Relaxed structures: BaGeS2O8

In BaGeS2O8, every Ba atom was replaced by Ca, Sr or Pb. Each began in the structure of BaGeS2O8, and the atoms and the lattice relaxed within its symmetry.

BaGeS2O8 (R-3m), unstable to distortion according to a learned potential, relaxed in PBEsol (Quantum ESPRESSO):
{"group": "R-3m", "cell": {"a": 5.337, "c": 18.696}, "sites": [["Ba", "3a", 0, 0, 0], ["Ge", "3b", 0, 0, 0.5], ["O", "6c", 0, 0, 0.1492], ["O", "18h", 0.0298, 0.5149, 0.923], ["S", "6c", 0, 0, 0.2277]]}

BaGeS2O8 (R-3m), unstable to distortion according to a learned potential, relaxed in r2SCAN (VASP):
{"group": "R-3m", "cell": {"a": 5.348, "c": 18.727}, "sites": [["Ba", "3a", 0, 0, 0], ["Ge", "3b", 0, 0, 0.5], ["O", "6c", 0, 0, 0.1501], ["O", "18h", 0.0327, 0.5164, 0.9226], ["S", "6c", 0, 0, 0.2278]]}

CaGeS2O8 (R-3m), unstable to distortion according to a learned potential, relaxed in PBEsol (Quantum ESPRESSO):
{"group": "R-3m", "cell": {"a": 5.449, "c": 17.067}, "sites": [["Ca", "3a", 0, 0, 0], ["Ge", "3b", 0, 0, 0.5], ["O", "6c", 0, 0, 0.1381], ["O", "18h", 0.0367, 0.5183, 0.9224], ["S", "6c", 0, 0, 0.2247]]}

SrGeS2O8 (R-3m), unstable to distortion according to a learned potential, relaxed in PBEsol (Quantum ESPRESSO):
{"group": "R-3m", "cell": {"a": 5.322, "c": 18.0}, "sites": [["Ge", "3b", 0, 0, 0.5], ["O", "6c", 0, 0, 0.1462], ["O", "18h", 0.0295, 0.5148, 0.9244], ["S", "6c", 0, 0, 0.228], ["Sr", "3a", 0, 0, 0]]}

SrGeS2O8 (R-3m), unstable to distortion according to a learned potential, relaxed in r2SCAN (VASP):
{"group": "R-3m", "cell": {"a": 5.319, "c": 18.077}, "sites": [["Ge", "3b", 0, 0, 0.5], ["O", "6c", 0, 0, 0.1477], ["O", "18h", 0.0317, 0.5159, 0.9242], ["S", "6c", 0, 0, 0.2284], ["Sr", "3a", 0, 0, 0]]}

PbGeS2O8 (R-3m), unstable to distortion according to a learned potential, relaxed in PBEsol (Quantum ESPRESSO):
{"group": "R-3m", "cell": {"a": 5.292, "c": 18.25}, "sites": [["Ge", "3b", 0, 0, 0.5], ["O", "6c", 0, 0, 0.1483], ["O", "18h", 0.0272, 0.5136, 0.9248], ["Pb", "3a", 0, 0, 0], ["S", "6c", 0, 0, 0.2289]]}

PbGeS2O8 (R-3m), unstable to distortion according to a learned potential, relaxed in r2SCAN (VASP):
{"group": "R-3m", "cell": {"a": 5.302, "c": 18.284}, "sites": [["Ge", "3b", 0, 0, 0.5], ["O", "6c", 0, 0, 0.1492], ["O", "18h", 0.0302, 0.5151, 0.9244], ["Pb", "3a", 0, 0, 0], ["S", "6c", 0, 0, 0.229]]}

PbGeS2O8 (R-3m), held on the lattice of BaGeS2O8, relaxed in HSE06 (VASP):
{"group": "R-3m", "cell": {"a": 5.392, "c": 18.708}, "sites": [["Ge", "3b", 0, 0, 0.5], ["O", "6c", 0, 0, 0.1501], ["O", "18h", 0.0366, 0.5183, 0.9222], ["Pb", "3a", 0, 0, 0], ["S", "6c", 0, 0, 0.2277]]}

PbGeS2O8 (R-3m), held on the lattice of BaGeS2O8, relaxed in PBEsol (Quantum ESPRESSO):
{"group": "R-3m", "cell": {"a": 5.337, "c": 18.697}, "sites": [["Ge", "3b", 0, 0, 0.5], ["O", "6c", 0, 0, 0.1497], ["O", "18h", 0.0292, 0.5146, 0.9238], ["Pb", "3a", 0, 0, 0], ["S", "6c", 0, 0, 0.2284]]}

PbGeS2O8 (R-3m), held on the lattice of BaGeS2O8, relaxed in r2SCAN (VASP):
{"group": "R-3m", "cell": {"a": 5.348, "c": 18.728}, "sites": [["Ge", "3b", 0, 0, 0.5], ["O", "6c", 0, 0, 0.1506], ["O", "18h", 0.0321, 0.5161, 0.9234], ["Pb", "3a", 0, 0, 0], ["S", "6c", 0, 0, 0.2285]]}
